Relaxed structures: Hf3VC4

In Hf3VC4, one Hf atom in 12 was replaced by Ti, Ta or W. All runs used one cell of 32 atoms, in which the atoms and the lattice relaxed.

Hf3VC4 (Pm-3m), relaxed in r2SCAN+SOC:
{"group": "Pm-3m", "cell": {"a": 4.536}, "sites": [["C", "1a", 0, 0, 0], ["C", "3c", 0, 0.5, 0.5], ["Hf", "3d", 0, 0, 0.5], ["V", "1b", 0.5, 0.5, 0.5]]}

Hf3VC4 (Pm-3m), relaxed in HSE03:
{"group": "Pm-3m", "cell": {"a": 4.532}, "sites": [["C", "1a", 0, 0, 0], ["C", "3c", 0, 0.5, 0.5], ["Hf", "3d", 0, 0, 0.5], ["V", "1b", 0.5, 0.5, 0.5]]}

Ti substituting for Hf in Hf3VC4 (Pm-3m), 1 in 12, relaxed in r2SCAN:
{"group": "I4/mmm", "cell": {"a": 9.045, "c": 9.028}, "sites": [["C", "4d", 0, 0.5, 0.25], ["C", "4e", 0, 0, 0.2465], ["C", "8f", 0.25, 0.25, 0.25], ["C", "8i", 0, 0.2449, 0], ["C", "8j", 0, 0.2503, 0.5], ["Hf", "2b", 0, 0, 0.5], ["Hf", "4c", 0, 0.5, 0], ["Hf", "16n", 0, 0.2491, 0.2496], ["Ti", "2a", 0, 0, 0], ["V", "8h", 0.2469, 0.2469, 0]]}

Ti substituting for Hf in Hf3VC4 (Pm-3m), 1 in 12, relaxed in PBEsol:
{"group": "I4/mmm", "cell": {"a": 8.978, "c": 8.961}, "sites": [["C", "4d", 0, 0.5, 0.25], ["C", "4e", 0, 0, 0.2456], ["C", "8f", 0.25, 0.25, 0.25], ["C", "8i", 0, 0.2449, 0], ["C", "8j", 0, 0.2502, 0.5], ["Hf", "2b", 0, 0, 0.5], ["Hf", "4c", 0, 0.5, 0], ["Hf", "16n", 0, 0.2491, 0.2492], ["Ti", "2a", 0, 0, 0], ["V", "8h", 0.2478, 0.2478, 0]]}

Ti substituting for Hf in Hf3VC4 (Pm-3m), 1 in 12, relaxed in r2SCAN+SOC:
{"group": "I4/mmm", "cell": {"a": 9.039, "c": 9.021}, "sites": [["C", "4d", 0, 0.5, 0.25], ["C", "4e", 0, 0, 0.2467], ["C", "8f", 0.25, 0.25, 0.25], ["C", "8i", 0, 0.2449, 0], ["C", "8j", 0, 0.2504, 0.5], ["Hf", "2b", 0, 0, 0.5], ["Hf", "4c", 0, 0.5, 0], ["Hf", "16n", 0, 0.2491, 0.2499], ["Ti", "2a", 0, 0, 0], ["V", "8h", 0.2462, 0.2462, 0]]}

Ti substituting for Hf in Hf3VC4 (Pm-3m), 1 in 12, relaxed in HSE06:
{"group": "I4/mmm", "cell": {"a": 9.024, "c": 9.005}, "sites": [["C", "4d", 0, 0.5, 0.25], ["C", "4e", 0, 0, 0.2461], ["C", "8f", 0.25, 0.25, 0.25], ["C", "8i", 0, 0.244, 0], ["C", "8j", 0, 0.2505, 0.5], ["Hf", "2b", 0, 0, 0.5], ["Hf", "4c", 0, 0.5, 0], ["Hf", "16n", 0, 0.2491, 0.25], ["Ti", "2a", 0, 0, 0], ["V", "8h", 0.2459, 0.2459, 0]]}

Ti substituting for Hf in Hf3VC4 (Pm-3m), 1 in 12, relaxed in HSE03:
{"group": "I4/mmm", "cell": {"a": 9.027, "c": 9.01}, "sites": [["C", "4d", 0, 0.5, 0.25], ["C", "4e", 0, 0, 0.246], ["C", "8f", 0.25, 0.25, 0.25], ["C", "8i", 0, 0.244, 0], ["C", "8j", 0, 0.2505, 0.5], ["Hf", "2b", 0, 0, 0.5], ["Hf", "4c", 0, 0.5, 0], ["Hf", "16n", 0, 0.2491, 0.25], ["Ti", "2a", 0, 0, 0], ["V", "8h", 0.246, 0.246, 0]]}

Ta substituting for Hf in Hf3VC4 (Pm-3m), 1 in 12, relaxed in r2SCAN:
{"group": "I4/mmm", "cell": {"a": 9.072, "c": 9.033}, "sites": [["C", "4d", 0, 0.5, 0.25], ["C", "4e", 0, 0, 0.2435], ["C", "8f", 0.25, 0.25, 0.25], ["C", "8i", 0, 0.2465, 0], ["C", "8j", 0, 0.2484, 0.5], ["Hf", "2b", 0, 0, 0.5], ["Hf", "4c", 0, 0.5, 0], ["Hf", "16n", 0, 0.2497, 0.2462], ["Ta", "2a", 0, 0, 0], ["V", "8h", 0.2406, 0.2406, 0.5]]}

Ta substituting for Hf in Hf3VC4 (Pm-3m), 1 in 12, relaxed in PBEsol:
{"group": "I4/mmm", "cell": {"a": 9.001, "c": 8.971}, "sites": [["C", "4d", 0, 0.5, 0.25], ["C", "4e", 0, 0, 0.2447], ["C", "8f", 0.25, 0.25, 0.25], ["C", "8i", 0, 0.2465, 0], ["C", "8j", 0, 0.2491, 0.5], ["Hf", "2b", 0, 0, 0.5], ["Hf", "4c", 0, 0.5, 0], ["Hf", "16n", 0, 0.2497, 0.2478], ["Ta", "2a", 0, 0, 0], ["V", "8h", 0.2446, 0.2446, 0.5]]}

Ta substituting for Hf in Hf3VC4 (Pm-3m), 1 in 12, relaxed in r2SCAN+SOC:
{"group": "I4/mmm", "cell": {"a": 9.066, "c": 9.026}, "sites": [["C", "4d", 0, 0.5, 0.25], ["C", "4e", 0, 0, 0.2436], ["C", "8f", 0.25, 0.25, 0.25], ["C", "8i", 0, 0.2465, 0], ["C", "8j", 0, 0.2484, 0.5], ["Hf", "2b", 0, 0, 0.5], ["Hf", "4c", 0, 0.5, 0], ["Hf", "16n", 0, 0.2497, 0.2462], ["Ta", "2a", 0, 0, 0], ["V", "8h", 0.2405, 0.2405, 0.5]]}

Ta substituting for Hf in Hf3VC4 (Pm-3m), 1 in 12, relaxed in HSE06:
{"group": "I4/mmm", "cell": {"a": 9.053, "c": 9.015}, "sites": [["C", "4d", 0, 0.5, 0.25], ["C", "4e", 0, 0, 0.2428], ["C", "8f", 0.25, 0.25, 0.25], ["C", "8i", 0, 0.2465, 0], ["C", "8j", 0, 0.2478, 0.5], ["Hf", "2b", 0, 0, 0.5], ["Hf", "4c", 0, 0.5, 0], ["Hf", "16n", 0, 0.2497, 0.2455], ["Ta", "2a", 0, 0, 0], ["V", "8h", 0.2388, 0.2388, 0.5]]}

Ta substituting for Hf in Hf3VC4 (Pm-3m), 1 in 12, relaxed in HSE03:
{"group": "I4/mmm", "cell": {"a": 9.057, "c": 9.018}, "sites": [["C", "4d", 0, 0.5, 0.25], ["C", "4e", 0, 0, 0.243], ["C", "8f", 0.25, 0.25, 0.25], ["C", "8i", 0, 0.2465, 0], ["C", "8j", 0, 0.2479, 0.5], ["Hf", "2b", 0, 0, 0.5], ["Hf", "4c", 0, 0.5, 0], ["Hf", "16n", 0, 0.2497, 0.2456], ["Ta", "2a", 0, 0, 0], ["V", "8h", 0.2392, 0.2392, 0.5]]}

W substituting for Hf in Hf3VC4 (Pm-3m), 1 in 12, relaxed in r2SCAN:
{"group": "I4/mmm", "cell": {"a": 9.049, "c": 9.021}, "sites": [["C", "4d", 0, 0.5, 0.25], ["C", "4e", 0, 0, 0.2421], ["C", "8f", 0.25, 0.25, 0.25], ["C", "8i", 0, 0.2431, 0], ["C", "8j", 0, 0.2484, 0.5], ["Hf", "2b", 0, 0, 0.5], ["Hf", "4c", 0, 0.5, 0], ["Hf", "16n", 0, 0.2493, 0.2456], ["V", "8h", 0.2401, 0.2401, 0.5], ["W", "2a", 0, 0, 0]]}

W substituting for Hf in Hf3VC4 (Pm-3m), 1 in 12, relaxed in PBEsol:
{"group": "I4/mmm", "cell": {"a": 8.984, "c": 8.953}, "sites": [["C", "4d", 0, 0.5, 0.25], ["C", "4e", 0, 0, 0.2428], ["C", "8f", 0.25, 0.25, 0.25], ["C", "8i", 0, 0.2432, 0], ["C", "8j", 0, 0.249, 0.5], ["Hf", "2b", 0, 0, 0.5], ["Hf", "4c", 0, 0.5, 0], ["Hf", "16n", 0, 0.2493, 0.2467], ["V", "8h", 0.2424, 0.2424, 0.5], ["W", "2a", 0, 0, 0]]}

W substituting for Hf in Hf3VC4 (Pm-3m), 1 in 12, relaxed in r2SCAN+SOC:
{"group": "I4/mmm", "cell": {"a": 9.042, "c": 9.015}, "sites": [["C", "4d", 0, 0.5, 0.25], ["C", "4e", 0, 0, 0.2422], ["C", "8f", 0.25, 0.25, 0.25], ["C", "8i", 0, 0.2432, 0], ["C", "8j", 0, 0.2484, 0.5], ["Hf", "2b", 0, 0, 0.5], ["Hf", "4c", 0, 0.5, 0], ["Hf", "16n", 0, 0.2493, 0.2457], ["V", "8h", 0.2401, 0.2401, 0.5], ["W", "2a", 0, 0, 0]]}

W substituting for Hf in Hf3VC4 (Pm-3m), 1 in 12, relaxed in HSE06:
{"group": "I4/mmm", "cell": {"a": 9.027, "c": 9.004}, "sites": [["C", "4d", 0, 0.5, 0.25], ["C", "4e", 0, 0, 0.2411], ["C", "8f", 0.25, 0.25, 0.25], ["C", "8i", 0, 0.2428, 0], ["C", "8j", 0, 0.2478, 0.5], ["Hf", "2b", 0, 0, 0.5], ["Hf", "4c", 0, 0.5, 0], ["Hf", "16n", 0, 0.2493, 0.2449], ["V", "8h", 0.2384, 0.2384, 0.5], ["W", "2a", 0, 0, 0]]}

W substituting for Hf in Hf3VC4 (Pm-3m), 1 in 12, relaxed in HSE03:
{"group": "I4/mmm", "cell": {"a": 9.031, "c": 9.007}, "sites": [["C", "4d", 0, 0.5, 0.25], ["C", "4e", 0, 0, 0.2412], ["C", "8f", 0.25, 0.25, 0.25], ["C", "8i", 0, 0.2428, 0], ["C", "8j", 0, 0.2479, 0.5], ["Hf", "2b", 0, 0, 0.5], ["Hf", "4c", 0, 0.5, 0], ["Hf", "16n", 0, 0.2493, 0.2451], ["V", "8h", 0.2388, 0.2388, 0.5], ["W", "2a", 0, 0, 0]]}
